Crystal record: CoPtNi (P3m1)

The starting structure is that of Ni (Fm-3m), with 1/3 of the Ni replaced by Co and 1/3 of the Ni replaced by Pt in one ordered arrangement.

We optimised the atoms and lattice with plane-wave PBEsol in Quantum ESPRESSO, keeping the symmetry. For comparison we relaxed it with the machine-learned potential PET-OMat-S.

Computing times, on virtual CPUs of a shared server
Method | k-points | One run
PBEsol (Quantum ESPRESSO) | 17×17×6 | 96 s on 8 CPUs
PET-OMat-S | n/a | under 1 s on 1 CPU
One run is the wall time to compute the 3-atom cell from scratch, at fixed geometry with those k-points, plus any analysis of its bands, orbitals and charges, which differs between methods.

The density of states is a broadened average over interpolated bands, and can be 20% or more from the value at the Fermi level itself. The Fermi velocity is from interpolated bands, which at times puts it 10 to 20% too low. Bulk CoPtNi was computed with parallel spins. At its relaxed geometry under PBEsol, the lower of two antiparallel starts ends about 20 meV per magnetic atom higher, and no other order was tried.

data_CoPtNi
_symmetry_space_group_name_H-M 'P3m1'
_symmetry_Int_Tables_number 156
_cell_length_a 2.616
_cell_length_b 2.616
_cell_length_c 6.211
_cell_angle_alpha 90
_cell_angle_beta 90
_cell_angle_gamma 120
loop_
_atom_site_label
_atom_site_fract_x
_atom_site_fract_y
_atom_site_fract_z
Co1 0.6667 0.3333 0.3187
Ni1 0 0 0.0158
Pt1 0.3333 0.6667 0.6655

Property | PBEsol | PET-OMat-S
Formation energy (eV/atom) | 0.011 | −0.005
Spin moment per atom (μB) | 0.91 | n/a
Volume per atom (Å³) | 12.27 | 12.76
Bulk modulus (GPa) | n/a | 208
Density of states at E_F (states/eV per atom) | 1.14 | n/a
Shear modulus (GPa) | n/a | 97
Debye temperature from elasticity (K) | n/a | 381
Highest phonon at Γ (cm⁻¹) | n/a | 274
Mean Fermi velocity (10⁵ m/s) | 3.4 | n/a

It has no band gap in PBEsol, and the states at the Fermi level are mainly Co d and Ni d. The force field EAM disagrees on the shear modulus, giving 58 GPa.

At 0 K, PBEsol in the program VASP finds no imaginary vibration at the zone centre.